Crystal record: Ti7TaSiC3 (Cm)

The starting structure is that of Ti2C (Fd-3m), with 1/8 of the Ti replaced by Ta and 1/4 of the C replaced by Si in one ordered arrangement.

Method
We optimised the atoms and lattice with plane-wave PBE in Quantum ESPRESSO, keeping the symmetry. We then ran r2SCAN (GPAW) on the result. For comparison we relaxed it with the machine-learned potential PET-OMAD-S.

Computing times, on virtual CPUs of a shared server
Method | k-points | One run
PBE (Quantum ESPRESSO) | 6×6×6 | 4.2 min on 16 CPUs
r2SCAN (GPAW) | 6×6×6 | not given
PET-OMAD-S | n/a | under 1 s on 1 CPU
One run is the wall time to compute the 12-atom cell from scratch, at fixed geometry with those k-points, plus any analysis of its bands, orbitals and charges, which differs between methods.

The density of states is a broadened average over interpolated bands, and can be 20% or more from the value at the Fermi level itself. The formation energy's elemental references include diamond-cubic C. The k-mesh alone can make changes of about 3% in the density of states, so its trend here is hardly resolved.

Structure
The crystal is monoclinic (Cm). Its primitive cell in POSCAR format:
Ti7TaSiC3
1.0
3.4513 3.0704 -4.6185
3.4513 -3.0704 -4.6185
-6.2878 0 -0.0004
C Si Ti Ta
3 1 7 1
Direct
0.1276 0.1276 0.3763
0.1254 0.6254 0.8766
0.6254 0.1254 0.8766
0.1181 0.1181 0.8615
0.8929 0.8929 0.1365
0.8639 0.8639 0.6381
0.8508 0.3649 0.1354
0.8822 0.405 0.6123
0.361 0.361 0.6191
0.405 0.8822 0.6123
0.3649 0.8508 0.1354
0.3828 0.3828 0.1199

Properties
Property | Method and value
Formation energy (eV/atom) | PBE gives −0.440, PET-OMAD-S gives −0.461
Volume per atom (Å³) | PBE gives 14.86, PET-OMAD-S gives 14.40
Density of states within 0.4 eV of E_F (states/eV per atom) | PBE gives 0.70, r2SCAN gives 0.63

It has no band gap in PBE, and the states at the Fermi level are mainly Ti d.

Stability
At 0 K, PET-OMAD-S finds it unstable against strain.